Relaxed structures: VPBr

Sheets with different numbers of (0001) layers were taken from layered VPBr, stacked as in the bulk. Indices refer to the conventional cell of the ordered crystal (P3m1). Each sheet stands free in vacuum, and its atoms and in-plane lattice relaxed.

A sheet of VPBr (P3m1), 1 layer, spin-polarized, unstable to distortion according to a learned potential, relaxed in PBE+D3(BJ) (GPAW):
3
Lattice="3.4379 0 0 -1.7189 2.9773 0 0 0 16.0519" pbc="T T F"
Br 1.719 0.992 6.514
V 0 0 8.304
P 0 1.985 9.492

A sheet of VPBr (P3m1), 2 layers, spin-polarized, relaxed in PBE+D3(BJ) (GPAW):
6
Lattice="3.4006 0 0 -1.7003 2.945 0 0 0 21.8216" pbc="T T F"
Br 1.7 0.982 6.489
V 0 0 8.268
P 0 1.963 9.516
Br 1.7 0.982 12.289
V 0 0 14.07
P 0 1.963 15.297

A sheet of VPBr (P3m1), 3 layers, spin-polarized, relaxed in PBE+D3(BJ) (GPAW):
9
Lattice="3.3847 0 0 -1.6924 2.9312 0 0 0 27.5913" pbc="T T F"
Br 1.692 0.977 6.476
V 0 0 8.257
P 0 1.954 9.52
Br 1.692 0.977 12.277
V 0 0 14.04
P 0 1.954 15.307
Br 1.692 0.977 18.058
V 0 0 19.839
P 0 1.954 21.083
